Relaxed structures: Ba2SiO4

In Ba2SiO4, one Si atom in 4 was replaced by V, Cr or Fe. All runs used one cell of 28 atoms, in which the atoms and the lattice relaxed.

V substituting for Si in Ba2SiO4 (Pnma), 1 in 4, spin-polarized, relaxed in HSE06:
28
Lattice="0 -5.8485 0 -7.5386 0 -0.0333 -0.0453 0 -10.3611" pbc="T T T"
O -5.279 -1.462 -9.7
Ba -5.002 -4.386 -9.6
V -1.72 -4.386 -9.555
O -7.509 -4.386 -9.447
O -2.348 -2.902 -8.852
O -2.348 -0.022 -8.852
Ba -0.056 -1.462 -8.309
Ba -3.854 -1.462 -7.188
O -6.078 -5.735 -6.721
O -6.078 -3.037 -6.721
Si -5.487 -4.386 -6.013
O -3.858 -4.386 -6.03
Ba -1.207 -4.386 -5.95
O -1.492 -1.462 -5.918
O -6.092 -4.386 -4.472
Si -2.066 -1.462 -4.373
Ba -6.308 -1.462 -4.348
O -3.692 -1.462 -4.327
O -1.468 -2.808 -3.659
O -1.468 -0.116 -3.659
Ba -3.752 -4.386 -3.189
Ba -7.516 -4.386 -2.079
O -5.319 -2.804 -1.608
O -5.319 -0.12 -1.608
Si -5.88 -1.462 -0.857
Ba -2.593 -1.462 -0.851
O -2.417 -4.386 -0.835
O -7.509 -1.462 -0.832

V substituting for Si in Ba2SiO4 (Pnma), 1 in 4, spin-polarized, relaxed in PBEsol:
28
Lattice="0 -5.7854 0 -7.5013 0 -0.0441 -0.0604 0 -10.2397" pbc="T T T"
O -5.256 -1.446 -9.563
Ba -4.963 -4.339 -9.484
V -1.721 -4.339 -9.448
O -7.476 -4.339 -9.294
O -2.361 -2.849 -8.772
O -2.361 -0.044 -8.772
Ba -0.08 -1.446 -8.217
Ba -3.865 -1.446 -7.105
O -6.081 -5.695 -6.65
O -6.081 -2.983 -6.65
Si -5.474 -4.339 -5.95
O -3.834 -4.339 -6.003
Ba -1.191 -4.339 -5.906
O -1.494 -1.446 -5.884
O -6.071 -4.339 -4.399
Ba -6.303 -1.446 -4.282
O -3.696 -1.446 -4.262
Si -2.06 -1.446 -4.328
O -1.446 -2.796 -3.614
O -1.446 -0.097 -3.614
Ba -3.726 -4.339 -3.167
Ba -7.481 -4.339 -2.036
O -5.272 -2.795 -1.598
O -5.272 -0.098 -1.598
Si -5.842 -1.446 -0.852
Ba -2.592 -1.446 -0.878
O -2.438 -4.339 -0.841
O -7.483 -1.446 -0.848

V substituting for Si in Ba2SiO4 (Pnma), 1 in 4, spin-polarized, relaxed in r2SCAN:
28
Lattice="0 -5.8393 0 -7.5641 0 -0.0421 -0.0577 0 -10.3116" pbc="T T T"
O -5.305 -1.46 -9.649
Ba -5.013 -4.38 -9.521
V -1.739 -4.38 -9.514
O -7.55 -4.38 -9.36
O -2.379 -2.889 -8.82
O -2.379 -0.03 -8.82
Ba -0.079 -1.46 -8.274
Ba -3.895 -1.46 -7.152
O -6.124 -5.728 -6.698
O -6.124 -3.031 -6.698
Si -5.525 -4.38 -5.994
O -3.892 -4.38 -6.041
Ba -1.21 -4.38 -5.965
O -1.509 -1.46 -5.904
O -6.115 -4.38 -4.448
Si -2.068 -1.46 -4.354
Ba -6.345 -1.46 -4.298
O -3.698 -1.46 -4.285
O -1.462 -2.804 -3.64
O -1.462 -0.115 -3.64
Ba -3.756 -4.38 -3.19
Ba -7.534 -4.38 -2.059
O -5.322 -2.801 -1.609
O -5.322 -0.118 -1.609
O -7.522 -1.46 -0.854
Si -5.888 -1.46 -0.859
Ba -2.61 -1.46 -0.894
O -2.443 -4.38 -0.844

V substituting for Si in Ba2SiO4 (Pnma), 1 in 4, spin-polarized, relaxed in r2SCAN+rVV10:
28
Lattice="0 -5.803 0 -7.5405 0 -0.0438 -0.0602 0 -10.2344" pbc="T T T"
O -5.287 -1.451 -9.564
Ba -4.988 -4.352 -9.429
V -1.737 -4.352 -9.445
O -7.528 -4.352 -9.27
O -2.385 -2.868 -8.753
O -2.385 -0.034 -8.753
Ba -0.09 -1.451 -8.218
Ba -3.898 -1.451 -7.094
O -6.123 -5.699 -6.651
O -6.123 -3.006 -6.651
Si -5.518 -4.352 -5.952
O -3.886 -4.352 -6.02
Ba -1.204 -4.352 -5.946
O -1.507 -1.451 -5.871
O -6.099 -4.352 -4.406
Ba -6.338 -1.451 -4.251
Si -2.059 -1.451 -4.321
O -3.687 -1.451 -4.239
O -1.447 -2.792 -3.611
O -1.447 -0.109 -3.611
Ba -3.735 -4.352 -3.176
Ba -7.5 -4.352 -2.036
O -5.289 -2.79 -1.598
O -5.289 -0.112 -1.598
O -7.495 -1.451 -0.864
Si -5.861 -1.451 -0.852
Ba -2.61 -1.451 -0.911
O -2.438 -4.352 -0.848

Cr substituting for Si in Ba2SiO4 (Pnma), 1 in 4, spin-polarized, relaxed in HSE06:
28
Lattice="0 -5.833 0 -7.5266 0 0.0028 0.0038 0 -10.3697" pbc="T T T"
O -5.22 -1.458 -9.662
Ba -4.912 -4.375 -9.586
O -7.445 -4.375 -9.542
Cr -1.647 -4.375 -9.546
O -2.31 -5.808 -8.802
O -2.31 -2.941 -8.802
Ba -0.017 -1.458 -8.323
Ba -3.825 -1.458 -7.18
O -6.068 -5.722 -6.704
O -6.068 -3.027 -6.704
Si -5.475 -4.375 -5.995
O -3.847 -4.375 -6.021
Ba -1.217 -4.375 -5.959
O -1.471 -1.458 -5.905
O -6.069 -4.375 -4.452
Si -2.057 -1.458 -4.364
Ba -6.297 -1.458 -4.334
O -3.684 -1.458 -4.327
O -1.466 -2.804 -3.646
O -1.466 -0.113 -3.646
Ba -3.728 -4.375 -3.168
Ba -7.478 -4.375 -2.045
O -5.266 -2.797 -1.564
O -5.266 -0.119 -1.564
O -2.355 -4.375 -0.814
O -7.474 -1.458 -0.818
Si -5.846 -1.458 -0.821
Ba -2.563 -1.458 -0.841

Cr substituting for Si in Ba2SiO4 (Pnma), 1 in 4, spin-polarized, relaxed in PBEsol:
28
Lattice="0 -5.7671 0 -7.4912 0 -0.0016 -0.0023 0 -10.2505" pbc="T T T"
Ba -4.865 -4.325 -9.465
O -5.196 -1.442 -9.522
O -7.395 -4.325 -9.402
Cr -1.635 -4.325 -9.439
O -2.327 -5.758 -8.715
O -2.327 -2.892 -8.715
Ba -0.038 -1.442 -8.234
Ba -3.832 -1.442 -7.096
O -6.07 -5.679 -6.628
O -6.07 -2.971 -6.628
O -3.821 -4.325 -5.987
Si -5.46 -4.325 -5.928
Ba -1.201 -4.325 -5.913
O -1.469 -1.442 -5.873
O -6.043 -4.325 -4.372
Ba -6.286 -1.442 -4.264
O -3.682 -1.442 -4.257
Si -2.045 -1.442 -4.319
O -1.436 -2.792 -3.607
O -1.436 -0.091 -3.607
Ba -3.697 -4.325 -3.14
Ba -7.435 -4.325 -2.007
O -5.22 -2.786 -1.55
O -5.22 -0.098 -1.55
O -2.363 -4.325 -0.823
O -7.452 -1.442 -0.831
Si -5.812 -1.442 -0.811
Ba -2.566 -1.442 -0.847

Cr substituting for Si in Ba2SiO4 (Pnma), 1 in 4, spin-polarized, relaxed in r2SCAN:
28
Lattice="0 -5.823 0 -7.5526 0 -0.0005 -0.0007 0 -10.3233" pbc="T T T"
O -5.242 -1.456 -9.61
O -7.475 -4.367 -9.47
Ba -4.921 -4.367 -9.505
Cr -1.662 -4.367 -9.505
O -2.338 -5.802 -8.759
O -2.338 -2.932 -8.759
Ba -0.037 -1.456 -8.293
Ba -3.863 -1.456 -7.141
O -6.112 -5.714 -6.679
O -6.112 -3.02 -6.679
Si -5.51 -4.367 -5.974
O -3.879 -4.367 -6.027
Ba -1.221 -4.367 -5.973
O -1.484 -1.456 -5.89
O -6.09 -4.367 -4.425
Ba -6.33 -1.456 -4.28
O -3.686 -1.456 -4.284
Si -2.056 -1.456 -4.344
O -1.456 -2.8 -3.628
O -1.456 -0.112 -3.628
Ba -3.728 -4.367 -3.165
Ba -7.489 -4.367 -2.027
O -5.265 -2.794 -1.561
O -5.265 -0.118 -1.561
Ba -2.578 -1.456 -0.876
O -2.368 -4.367 -0.825
O -7.485 -1.456 -0.843
Si -5.852 -1.456 -0.82

Cr substituting for Si in Ba2SiO4 (Pnma), 1 in 4, spin-polarized, relaxed in r2SCAN+rVV10:
28
Lattice="0 -5.7863 0 -7.5305 0 -0.0024 -0.0033 0 -10.2461" pbc="T T T"
O -5.228 -1.447 -9.527
O -7.455 -4.34 -9.38
Ba -4.901 -4.34 -9.412
Cr -1.662 -4.34 -9.435
O -2.347 -5.769 -8.693
O -2.347 -2.91 -8.693
Ba -0.05 -1.447 -8.238
Ba -3.866 -1.447 -7.082
O -6.11 -5.684 -6.632
O -6.11 -2.995 -6.632
O -3.873 -4.34 -6.004
Ba -1.213 -4.34 -5.951
Si -5.503 -4.34 -5.932
O -1.482 -1.447 -5.859
O -6.074 -4.34 -4.383
Si -2.045 -1.447 -4.312
Ba -6.322 -1.447 -4.231
O -3.675 -1.447 -4.236
O -1.44 -2.788 -3.6
O -1.44 -0.105 -3.6
Ba -3.708 -4.34 -3.151
Ba -7.457 -4.34 -2.006
O -5.234 -2.782 -1.551
O -5.234 -0.111 -1.551
O -7.46 -1.447 -0.855
Ba -2.578 -1.447 -0.891
O -2.362 -4.34 -0.83
Si -5.828 -1.447 -0.815

Fe substituting for Si in Ba2SiO4 (Pnma), 1 in 4, spin-polarized, relaxed in HSE06:
28
Lattice="0 -5.844 0 -7.5261 0 -0.0872 -0.119 0 -10.3342" pbc="T T T"
O -5.354 -1.461 -9.734
Ba -5.105 -4.383 -9.601
Fe -1.832 -4.383 -9.523
O -0.136 -4.383 -9.092
O -2.426 -2.855 -8.905
O -2.426 -0.067 -8.905
Ba -0.133 -1.461 -8.296
Ba -3.883 -1.461 -7.204
O -6.066 -5.732 -6.743
O -6.066 -3.034 -6.743
O -3.847 -4.383 -6.051
Si -5.476 -4.383 -6.034
Ba -1.191 -4.383 -6.026
O -1.512 -1.461 -5.938
O -6.083 -4.383 -4.495
Ba -6.312 -1.461 -4.383
Si -2.072 -1.461 -4.389
O -3.697 -1.461 -4.333
O -1.465 -2.806 -3.678
O -1.465 -0.116 -3.678
Ba -3.751 -4.383 -3.215
Ba -7.535 -4.383 -2.168
O -5.354 -2.811 -1.661
O -5.354 -0.111 -1.661
O -7.52 -1.461 -0.87
Si -5.893 -1.461 -0.912
Ba -2.602 -1.461 -0.853
O -2.477 -4.383 -0.809

Fe substituting for Si in Ba2SiO4 (Pnma), 1 in 4, spin-polarized, relaxed in PBEsol:
28
Lattice="0 -5.7838 0 -7.4816 0 -0.0837 -0.115 0 -10.2062" pbc="T T T"
O -5.298 -1.446 -9.576
Ba -5.031 -4.338 -9.466
Fe -1.808 -4.338 -9.415
O -0.107 -4.338 -8.974
O -2.411 -2.809 -8.796
O -2.411 -0.083 -8.796
Ba -0.138 -1.446 -8.203
Ba -3.878 -1.446 -7.111
O -6.065 -5.694 -6.66
O -6.065 -2.982 -6.66
Si -5.46 -4.338 -5.96
O -3.821 -4.338 -6.014
Ba -1.181 -4.338 -5.978
O -1.503 -1.446 -5.887
O -6.057 -4.338 -4.409
Ba -6.301 -1.446 -4.308
O -3.698 -1.446 -4.264
Si -2.063 -1.446 -4.33
O -1.446 -2.795 -3.618
O -1.446 -0.097 -3.618
Ba -3.718 -4.338 -3.185
Ba -7.48 -4.338 -2.103
O -5.287 -2.803 -1.637
O -5.287 -0.089 -1.637
O -7.476 -1.446 -0.881
Si -5.837 -1.446 -0.893
Ba -2.589 -1.446 -0.867
O -2.49 -4.338 -0.811

Fe substituting for Si in Ba2SiO4 (Pnma), 1 in 4, spin-polarized, relaxed in r2SCAN:
28
Lattice="0 -5.8365 0 -7.5493 0 -0.0825 -0.1135 0 -10.2817" pbc="T T T"
O -5.355 -1.459 -9.666
Ba -5.086 -4.377 -9.515
Fe -1.829 -4.377 -9.482
O -0.122 -4.377 -9.053
O -2.432 -2.849 -8.853
O -2.432 -0.07 -8.853
Ba -0.136 -1.459 -8.259
Ba -3.911 -1.459 -7.159
O -6.109 -5.726 -6.71
O -6.109 -3.028 -6.71
O -3.88 -4.377 -6.054
Si -5.512 -4.377 -6.005
Ba -1.2 -4.377 -6.03
O -1.519 -1.459 -5.909
O -6.104 -4.377 -4.461
Si -2.073 -1.459 -4.358
Ba -6.346 -1.459 -4.325
O -3.701 -1.459 -4.29
O -1.463 -2.803 -3.645
O -1.463 -0.116 -3.645
Ba -3.751 -4.377 -3.207
Ba -7.542 -4.377 -2.123
O -5.342 -2.808 -1.648
O -5.342 -0.11 -1.648
O -7.522 -1.459 -0.887
Si -5.89 -1.459 -0.901
Ba -2.61 -1.459 -0.888
O -2.499 -4.377 -0.813

Fe substituting for Si in Ba2SiO4 (Pnma), 1 in 4, spin-polarized, relaxed in r2SCAN+rVV10:
28
Lattice="0 -5.8021 0 -7.5252 0 -0.0804 -0.1112 0 -10.2028" pbc="T T T"
O -5.33 -1.451 -9.575
Ba -5.051 -4.352 -9.421
Fe -1.82 -4.352 -9.413
O -0.113 -4.352 -8.986
O -2.429 -2.83 -8.781
O -2.429 -0.071 -8.781
Ba -0.142 -1.451 -8.2
Ba -3.909 -1.451 -7.1
O -6.107 -5.699 -6.661
O -6.107 -3.004 -6.661
Si -5.505 -4.352 -5.96
O -3.874 -4.352 -6.028
Ba -1.195 -4.352 -6.003
O -1.514 -1.451 -5.871
O -6.089 -4.352 -4.415
Ba -6.336 -1.451 -4.274
Si -2.064 -1.451 -4.321
O -3.691 -1.451 -4.243
O -1.449 -2.791 -3.609
O -1.449 -0.11 -3.609
Ba -3.731 -4.352 -3.19
Ba -7.507 -4.352 -2.088
O -5.306 -2.797 -1.634
O -5.306 -0.104 -1.634
O -7.492 -1.451 -0.895
Si -5.86 -1.451 -0.891
Ba -2.607 -1.451 -0.903
O -2.497 -4.352 -0.815
